Ga3BP4 (P-43m)

Ga3BP4 was built from GaP (F-43m) by replacing 25% of the Ga by B in an ordered pattern.

The geometry is from PBEsol (ABINIT, 15 Ha cutoff) under symmetry constraints. Single-point runs followed with r2SCAN (VASP). Values from the machine-learned potential PET-MAD-S 1.6 follow a separate relaxation.

Computing times, on virtual CPUs of a shared server
Method | k-points | One run
PBEsol (ABINIT) | 4×4×4 | 53 s on 1 CPU
r2SCAN (VASP) | 4×4×4 | not given
PET-MAD-S 1.6 | n/a | under 1 s on 1 CPU
One run is the wall time to compute the 8-atom cell from scratch, at fixed geometry with those k-points, plus any analysis of its bands, orbitals and charges, which differs between methods.

The formation energy's elemental references include orthorhombic P. The hardness isn't simulated, but is estimated as 0.151 times the shear modulus, by Teter's empirical rule. In tests on known covalent crystals, that was typically within 20% of the measured hardness, and at times 50% off. It leaves out the hardening of real samples by alloying, dopants and other defects.

Cubic, P-43m (No. 215), with a = 5.215 Å
P 4e (0.227, 0.227, 0.227)
B 1a (0, 0, 0)
Ga 3c (0, 1/2, 1/2)

Ga has 4 P at 2.34 Å; B has 4 P at 2.05 Å.

Property | PBEsol | PET-MAD-S 1.6 | r2SCAN
Band gap (eV) | 1.12 | n/a | 1.37
Formation energy (eV/atom) | −0.286 | −0.378 | n/a
Volume per atom (Å³) | 17.73 | 17.77 | n/a
Bulk modulus (GPa) | 99 | 95 | n/a
Vickers hardness estimate (GPa) | 9.7 | 10.0 | n/a
Harmonic-mean electron mass (m_e) | 0.280 | n/a | 0.273
Harmonic-mean hole mass (m_e) | 0.32 | n/a | 0.31
Shear modulus (GPa) | 64 | 66 | n/a

In PBEsol the gap is indirect; the valence edge is mainly P p; the conduction edge is mainly B s and P s.

At 0 K, PBEsol finds no imaginary vibration at the zone centre. Its PBEsol energy of mixing from GaP and BP in the F-43m structure is +131 meV/atom.